Relaxed structures: InAl3O6

The amount of N in InAl3O6 was varied, by putting it in place of one O atom (4-fold site) in cells of 40 and 10 atoms. In each cell the atoms and the lattice relaxed.

N substituting for O (4-fold site) in InAl3O6 (R3), 4.17% N, spin-polarized, relaxed in PBE (VASP):
40
Lattice="-5.0267 2.8955 -4.5012 4.9867 2.8738 -4.4706 -0.0013 -5.8165 -4.5162" pbc="T T T"
Al -0.048 -0.045 -11.527
O 0.868 -1.181 -10.106
O -1.455 -0.227 -10.109
O 0.494 1.31 -10.081
Al 2.474 -1.502 -9.178
Al -2.537 -1.445 -9.191
Al -0.022 2.871 -9.167
Al -0.021 -0.037 -8.757
O -3.369 -2.815 -7.954
O 1.654 -2.848 -7.962
O -0.917 -1.533 -7.98
O -3.313 -0.058 -7.997
O 1.598 2.833 -7.966
O 4.075 -1.545 -7.942
O 1.726 -0.07 -7.948
O -0.867 1.493 -7.919
O -0.785 4.274 -7.93
Al -0.009 -2.919 -7.053
Al -2.571 1.4 -7.044
Al 2.479 1.422 -7.035
In -2.515 -1.49 -6.305
In 2.496 -1.469 -6.292
In -0.043 2.871 -6.262
N -1.616 0.278 -5.671
O 0.886 -4.057 -5.626
O -1.435 -3.147 -5.618
O 0.53 -1.583 -5.615
O 3.384 0.281 -5.575
O -3.959 1.25 -5.603
O 1.056 1.217 -5.603
O -2.008 2.83 -5.584
O 3.011 2.76 -5.587
Al -0.006 -0.044 -4.659
Al -0.014 -2.925 -4.285
Al -2.504 1.515 -4.255
Al 2.493 1.424 -4.248
O -0.838 -1.385 -3.45
O 1.579 -0.069 -3.448
O -0.767 1.413 -3.44
In -0.009 0.01 -1.789

N substituting for O (4-fold site) in InAl3O6 (R3), 16.7% N, spin-polarized, relaxed in PBE (VASP):
10
Lattice="2.4687 4.3763 0.1004 -2.5491 4.4227 0.0316 0.0885 -2.8644 4.4722" pbc="T T T"
Al -0.003 2.988 0.285
O -0.869 1.431 1.01
O 1.722 2.899 1.095
O -0.859 4.496 1.154
Al -0.021 -0.006 1.962
In -0.022 5.9 2.813
N -1.59 3.288 3.379
O 0.56 1.442 3.456
O 1.084 4.243 3.477
Al 0.039 2.992 4.391
